Crystal record: Cu3MnFe2O6 (P-1)

The starting structure is that of Li3CrFe2O6 (C2/m), with Cr replaced by Mn, and Li replaced by Cu.

VASP relaxed the atoms and the lattice in PBE+U, with PBE PAW potentials (O, Mn_pv, Fe_pv, Cu), a 520 eV cutoff, Gaussian smearing of 0.05 eV, U = 3.9 eV on Mn d, U = 5.3 eV on Fe d and 4×4×3 k-points along the computed cell's own vectors. r2SCAN was run once at that geometry, with no U, from the same starting spins. The spins are collinear and spin–orbit coupling is left out, so no moment has an orbital part. An atom's moment is the part within a sphere round it, so the atoms' moments needn't add up to the cell's. In a test, such moments on V to Ni lay typically 0.2 to 0.4 μB from measured ordered moments. In a test, a search of spin orders like the one below ended with antiparallel spins for three in four known antiferromagnets, and with parallel ones for seven in eight ferromagnets.

Computing times, on virtual CPUs of a shared Intel Xeon server
Method | k-points | Work | Runs | Total CPU time
PBE+U (VASP) | 4×4×3 | 1 cell of 24 atoms, relaxed | 11 | 32 h
r2SCAN (VASP) | 4×4×3 | 1 cell of 24 atoms, fixed geometry | 1 | 11 h
A total includes any relaxation, mostly from another method's geometry, and further runs for band edges, spin states, other properties or references, whose cells and meshes can differ.

The atoms moved far, or the cell changed much in shape, as it relaxed. So its bonds may not be those of the starting structure. The relaxed crystal lies within 0.1 Å of the higher symmetry C2/m. In a test of crystals so near a higher symmetry, about one in twenty had stopped over 1 meV per atom short of its minimum. The PBE+U formation energy is against the pure elements, each relaxed by the same method but with no U on Mn or Fe. It includes the fitted corrections of Wang et al. (2021) that the Materials Project uses: −0.687 eV for each O, −1.668 eV for each Mn and −2.256 eV for each Fe. In a test on known compounds, such values lay typically 0.05 eV per atom from measured enthalpies, and over 0.18 in one case of ten. It doesn't show whether the crystal is stable against other compounds.

The crystal is triclinic (P-1). Its 24-atom cell in JSON:
{"lattice_angstrom": [[1.493, 0.0342, -5.5596], [0.0054, -5.8066, 0.037], [-7.9559, 1.4604, -0.2642]], "species": ["O", "O", "O", "O", "O", "O", "O", "O", "O", "O", "O", "O", "Mn", "Mn", "Fe", "Fe", "Fe", "Fe", "Cu", "Cu", "Cu", "Cu", "Cu", "Cu"], "fractional": [[0.5475, 0.5744, 0.2825], [0.8794, 0.904, 0.6129], [0.4525, 0.9256, 0.7175], [0.2121, 0.7366, 0.9467], [0.7879, 0.7634, 0.0533], [0.1206, 0.596, 0.3871], [0.5475, 0.0744, 0.2825], [0.8794, 0.404, 0.6129], [0.4525, 0.4256, 0.7175], [0.2121, 0.2366, 0.9467], [0.7879, 0.2634, 0.0533], [0.1206, 0.096, 0.3871], [0.5, 0.0, 0.0], [0.5, 0.5, 0.0], [0.8348, 0.8359, 0.3338], [0.1652, 0.6641, 0.6662], [0.8348, 0.3359, 0.3338], [0.1652, 0.1641, 0.6662], [0.0, 0.0, 0.0], [0.3336, 0.8354, 0.3351], [0.6664, 0.6646, 0.6649], [0.0, 0.5, 0.0], [0.3336, 0.3354, 0.3351], [0.6664, 0.1646, 0.6649]]}

Spin moments in μB, in the same order of atoms:
PBE+U: 0.00 0.01 0.00 0.00 0.00 −0.01 0.00 −0.01 0.00 0.00 0.00 0.01 4.47 −4.47 3.67 −3.67 −3.67 3.67 0.47 0.50 −0.50 −0.47 −0.50 0.50
r2SCAN: −0.01 0.06 0.01 −0.06 0.06 −0.07 0.01 −0.07 −0.01 0.06 −0.06 0.06 4.33 −4.33 3.86 −3.86 −3.86 3.86 0.46 −0.38 0.38 −0.46 0.38 −0.38

Net spin moment of the 24-atom cell: PBE+U gives 0.00 μB, r2SCAN gives 0.00 μB
Formation energy: PBE+U gives −1.252 eV/atom
Volume: PBE+U gives 10.79 Å³ per atom

In PBE+U the state given has antiparallel spins that cancel, and a gap at the computed k-points. Its spins started with sizes of 5 μB on Mn, 5 μB on Fe and 1 μB on Cu. The cell was doubled to hold this order. The crystal was first relaxed from a start with parallel spins, and two other patterns of signs were then tried at that geometry. The lower lay 47 meV per atom of Cu, Fe or Mn below the first state, so it was relaxed in its turn and is the one given. The first had antiparallel spins that don't cancel, with a net moment of 25.23 μB for this cell. An order that wasn't tried may lie lower. The relaxation kept the symmetry of the atoms and their starting spins. Any distortions of under 0.02 Å were then averaged out. The crystal started in the space group C2/m and ended in P-1. That change may belong to this one state at 0 K, and need not be seen in a sample.